Relaxed structures: RbCdZrF7

In RbCdZrF7, one Cd atom in 4 was replaced by Al, Hg or Bi. All runs used one cell of 40 atoms, in which the atoms and the lattice relaxed.

Al substituting for Cd in RbCdZrF7 (Cmcm), 1 in 4, relaxed in r2SCAN (doubtful: the result may have an error that comes from the set-up or the analysis):
40
Lattice="-6.8705 0.0497 0 -3.3942 -5.4804 8.4417 3.3942 5.4804 8.4417" pbc="T T T"
F -3.373 -0.11 2.541
Rb -0.064 0.149 4.101
F -3.488 2.102 4.3
F -3.212 -2.158 4.489
F -8.955 -3.664 6.325
F -4.591 -3.21 6.325
Zr -6.832 -3.002 6.325
Al -3.155 -2.105 6.325
F -1.463 -1.501 6.325
F -5.963 -1.242 6.325
F -3.617 -0.376 6.325
F -1.613 1.226 6.325
F -5.444 1.384 6.325
Zr -3.5 1.932 6.325
Cd -0.012 3.484 6.325
F -2.291 3.642 6.325
F 2.268 3.667 6.325
F -3.212 -2.158 8.16
F -6.956 -2.927 8.325
F -3.488 2.102 8.349
Rb -3.433 5.315 8.358
Rb -0.064 0.149 8.548
F -0.061 3.017 8.856
F -4.647 -3.807 10.004
F -3.373 -0.11 10.108
F -9.049 -3.82 10.186
Zr -3.394 -2.143 10.291
Cd -6.836 -3.383 10.514
F -5.394 -1.547 10.521
F 1.999 3.897 10.511
F -1.395 -1.583 10.58
Cd -3.441 2.097 10.577
F -2 3.934 10.57
Zr 0.001 3.338 10.799
F -5.654 1.66 10.905
F -1.253 1.673 11.087
F -3.455 -2.464 12.235
Rb -6.827 -0.165 12.733
F -3.562 2.554 12.766
F -3.101 0.533 14.766

Al substituting for Cd in RbCdZrF7 (Cmcm), 1 in 4, relaxed in PBEsol (doubtful: the result may have an error that comes from the set-up or the analysis):
40
Lattice="-6.866 0.0596 0 -3.384 -5.473 8.4495 3.384 5.473 8.4495" pbc="T T T"
F -3.373 -0.109 2.511
Rb -0.045 0.158 4.126
F -3.479 2.104 4.309
F -3.229 -2.144 4.486
F -8.963 -3.648 6.33
F -4.61 -3.212 6.33
Zr -6.846 -2.994 6.33
Al -3.172 -2.096 6.33
F -1.465 -1.498 6.33
F -5.967 -1.238 6.33
F -3.617 -0.357 6.33
F -1.611 1.235 6.33
F -5.423 1.397 6.33
Zr -3.486 1.951 6.33
Cd -0.002 3.474 6.33
F -4.584 3.737 6.33
F -2.28 3.659 6.33
F -3.229 -2.144 8.175
F -6.949 -2.927 8.328
F -3.479 2.104 8.352
Rb -3.43 5.302 8.393
Rb -0.045 0.158 8.535
F -0.052 3.027 8.872
F -4.633 -3.803 10.02
F -9.04 -3.806 10.201
F -3.373 -0.109 10.15
Zr -3.386 -2.14 10.3
Cd -6.826 -3.372 10.521
F -5.386 -1.548 10.528
F 1.996 3.892 10.546
F -1.388 -1.581 10.564
Cd -3.441 2.101 10.59
F -2.002 3.925 10.583
Zr -0.002 3.333 10.81
F -5.656 1.667 10.91
F -1.249 1.67 11.091
F -3.436 -2.446 12.239
Rb -6.814 -0.171 12.718
F -3.565 2.546 12.783
F -3.147 0.535 14.78

Al substituting for Cd in RbCdZrF7 (Cmcm), 1 in 4, relaxed in HSE06 (doubtful: the result may have an error that comes from the set-up or the analysis):
40
Lattice="-6.917 0.0412 0 -3.4246 -5.5684 8.4723 3.4246 5.5684 8.4723" pbc="T T T"
F -3.4 -0.142 2.457
Rb -0.046 0.179 4.132
F -3.503 2.078 4.318
F -3.253 -2.172 4.499
F -9.039 -3.696 6.348
F -4.649 -3.201 6.348
Zr -6.917 -3.027 6.348
Al -3.206 -2.123 6.348
F -1.508 -1.539 6.348
F -6.071 -1.265 6.348
F -3.674 -0.411 6.348
F -1.668 1.204 6.348
F -5.446 1.41 6.348
Zr -3.516 1.954 6.348
F -2.293 3.638 6.348
Cd 0.013 3.617 6.348
F -4.602 3.745 6.348
F -3.253 -2.172 8.196
F -6.993 -3.008 8.345
F -3.503 2.078 8.377
Rb -3.443 5.381 8.421
Rb -0.046 0.179 8.563
F -0.036 3.071 8.91
F -4.662 -3.853 10.059
F -9.11 -3.862 10.211
F -3.4 -0.142 10.238
Zr -3.412 -2.181 10.323
Cd -6.878 -3.46 10.544
F -5.417 -1.607 10.539
F -1.411 -1.632 10.586
Cd -3.453 2.108 10.623
F 2.014 3.937 10.581
F -1.992 3.961 10.628
Zr 0.013 3.387 10.844
F -5.686 1.706 10.957
F -1.237 1.716 11.108
F -3.461 -2.498 12.257
Rb -6.867 -0.188 12.747
F -3.569 2.561 12.822
F -3.135 0.608 14.82

Hg substituting for Cd in RbCdZrF7 (Cmcm), 1 in 4, relaxed in r2SCAN:
{"group": "Imm2", "cell": {"a": 6.841, "b": 17.155, "c": 11.109}, "sites": [["Cd", "2b", 0, 0.5, 0.3084], ["Cd", "4d", 0, 0.2501, 0.6916], ["F", "2a", 0, 0, 0.5148], ["F", "2b", 0, 0.5, 0.509], ["F", "4c", 0.1751, 0.5, 0.8493], ["F", "4c", 0.1774, 0, 0.8527], ["F", "4c", 0.2057, 0.5, 0.1445], ["F", "4c", 0.2071, 0, 0.1394], ["F", "4d", 0, 0.1181, 0.7078], ["F", "4d", 0, 0.1365, 0.289], ["F", "4d", 0, 0.2587, 0.4895], ["F", "4d", 0, 0.3705, 0.2936], ["F", "4d", 0, 0.3823, 0.7044], ["F", "8e", 0.1782, 0.255, 0.15], ["F", "8e", 0.2051, 0.2514, 0.8575], ["Hg", "2a", 0, 0, 0.3091], ["Rb", "4d", 0, 0.1271, 0.0016], ["Rb", "4d", 0, 0.3758, 0.0002], ["Zr", "2a", 0, 0, 0.6982], ["Zr", "2b", 0, 0.5, 0.6916], ["Zr", "4d", 0, 0.2531, 0.3057]]}

Hg substituting for Cd in RbCdZrF7 (Cmcm), 1 in 4, relaxed in PBEsol:
{"group": "Imm2", "cell": {"a": 6.825, "b": 17.148, "c": 11.11}, "sites": [["Cd", "2b", 0, 0.5, 0.3082], ["Cd", "4d", 0, 0.2499, 0.6917], ["F", "2a", 0, 0, 0.5147], ["F", "2b", 0, 0.5, 0.5091], ["F", "4c", 0.1749, 0.5, 0.8489], ["F", "4c", 0.1771, 0, 0.852], ["F", "4c", 0.2055, 0.5, 0.1443], ["F", "4c", 0.207, 0, 0.1394], ["F", "4d", 0, 0.1177, 0.7065], ["F", "4d", 0, 0.1368, 0.2902], ["F", "4d", 0, 0.2569, 0.4894], ["F", "4d", 0, 0.3701, 0.2952], ["F", "4d", 0, 0.3826, 0.7033], ["F", "8e", 0.1779, 0.2547, 0.1505], ["F", "8e", 0.2049, 0.2507, 0.8576], ["Hg", "2a", 0, 0, 0.309], ["Rb", "4d", 0, 0.1269, 0.0015], ["Rb", "4d", 0, 0.3754, 0.0004], ["Zr", "2a", 0, 0, 0.6976], ["Zr", "2b", 0, 0.5, 0.6913], ["Zr", "4d", 0, 0.253, 0.3061]]}

Hg substituting for Cd in RbCdZrF7 (Cmcm), 1 in 4, relaxed in HSE06:
{"group": "Imm2", "cell": {"a": 6.864, "b": 17.206, "c": 11.24}, "sites": [["Cd", "2b", 0, 0.5, 0.309], ["Cd", "4d", 0, 0.2499, 0.6907], ["F", "2a", 0, 0, 0.5152], ["F", "2b", 0, 0.5, 0.5096], ["F", "4c", 0.1749, 0.5, 0.8456], ["F", "4c", 0.1765, 0, 0.8488], ["F", "4c", 0.2068, 0.5, 0.1448], ["F", "4c", 0.2084, 0, 0.14], ["F", "4d", 0, 0.1175, 0.7038], ["F", "4d", 0, 0.1367, 0.2945], ["F", "4d", 0, 0.2556, 0.4888], ["F", "4d", 0, 0.3697, 0.2979], ["F", "4d", 0, 0.3828, 0.7008], ["F", "8e", 0.1772, 0.254, 0.1534], ["F", "8e", 0.2063, 0.2503, 0.857], ["Hg", "2a", 0, 0, 0.3098], ["Rb", "4d", 0, 0.1266, 0.0011], ["Rb", "4d", 0, 0.3753, 0.0002], ["Zr", "2a", 0, 0, 0.6962], ["Zr", "2b", 0, 0.5, 0.6901], ["Zr", "4d", 0, 0.2527, 0.3072]]}

Bi substituting for Cd in RbCdZrF7 (Cmcm), 1 in 4, spin-polarized, relaxed in r2SCAN:
{"group": "Imm2", "cell": {"a": 6.867, "b": 17.388, "c": 11.185}, "sites": [["Bi", "2a", 0, 0, 0.3224], ["Cd", "2b", 0, 0.5, 0.3143], ["Cd", "4d", 0, 0.2485, 0.6873], ["F", "2a", 0, 0, 0.5273], ["F", "2b", 0, 0.5, 0.5145], ["F", "4c", 0.1687, 0.5, 0.8545], ["F", "4c", 0.1776, 0, 0.8629], ["F", "4c", 0.2055, 0, 0.1474], ["F", "4c", 0.2082, 0.5, 0.1546], ["F", "4d", 0, 0.1166, 0.7213], ["F", "4d", 0, 0.1498, 0.2405], ["F", "4d", 0, 0.2544, 0.4848], ["F", "4d", 0, 0.3729, 0.3117], ["F", "4d", 0, 0.3833, 0.7022], ["F", "8e", 0.1829, 0.2742, 0.1489], ["F", "8e", 0.2072, 0.2577, 0.851], ["Rb", "4d", 0, 0.1327, 0.994], ["Rb", "4d", 0, 0.3775, 0.9971], ["Zr", "2a", 0, 0, 0.7115], ["Zr", "2b", 0, 0.5, 0.6936], ["Zr", "4d", 0, 0.257, 0.3002]]}

Bi substituting for Cd in RbCdZrF7 (Cmcm), 1 in 4, spin-polarized, relaxed in PBEsol:
{"group": "Imm2", "cell": {"a": 6.858, "b": 17.384, "c": 11.161}, "sites": [["Bi", "2a", 0, 0, 0.3212], ["Cd", "2b", 0, 0.5, 0.3139], ["Cd", "4d", 0, 0.248, 0.6874], ["F", "2a", 0, 0, 0.5267], ["F", "2b", 0, 0.5, 0.5149], ["F", "4c", 0.1685, 0.5, 0.8548], ["F", "4c", 0.1773, 0, 0.8627], ["F", "4c", 0.2055, 0, 0.1474], ["F", "4c", 0.2086, 0.5, 0.1543], ["F", "4d", 0, 0.1162, 0.7207], ["F", "4d", 0, 0.1492, 0.2429], ["F", "4d", 0, 0.2528, 0.4845], ["F", "4d", 0, 0.3726, 0.3117], ["F", "4d", 0, 0.3837, 0.7021], ["F", "8e", 0.1823, 0.2733, 0.1486], ["F", "8e", 0.2069, 0.2567, 0.8511], ["Rb", "4d", 0, 0.1321, 0.9946], ["Rb", "4d", 0, 0.3767, 0.9962], ["Zr", "2a", 0, 0, 0.7109], ["Zr", "2b", 0, 0.5, 0.6941], ["Zr", "4d", 0, 0.2569, 0.3003]]}

Bi substituting for Cd in RbCdZrF7 (Cmcm), 1 in 4, spin-polarized, relaxed in HSE06:
{"group": "Imm2", "cell": {"a": 6.894, "b": 17.514, "c": 11.266}, "sites": [["Bi", "2a", 0, 0, 0.3224], ["Cd", "2b", 0, 0.5, 0.3146], ["Cd", "4d", 0, 0.2476, 0.6869], ["F", "2a", 0, 0, 0.5262], ["F", "2b", 0, 0.5, 0.5153], ["F", "4c", 0.1688, 0.5, 0.8522], ["F", "4c", 0.1765, 0, 0.86], ["F", "4c", 0.207, 0, 0.1481], ["F", "4c", 0.21, 0.5, 0.1548], ["F", "4d", 0, 0.1153, 0.7178], ["F", "4d", 0, 0.1513, 0.2448], ["F", "4d", 0, 0.2535, 0.4839], ["F", "4d", 0, 0.3729, 0.3137], ["F", "4d", 0, 0.3844, 0.7001], ["F", "8e", 0.1821, 0.2744, 0.1511], ["F", "8e", 0.2084, 0.256, 0.8505], ["Rb", "4d", 0, 0.1309, 0.9966], ["Rb", "4d", 0, 0.3765, 0.9962], ["Zr", "2a", 0, 0, 0.7098], ["Zr", "2b", 0, 0.5, 0.693], ["Zr", "4d", 0, 0.2579, 0.301]]}
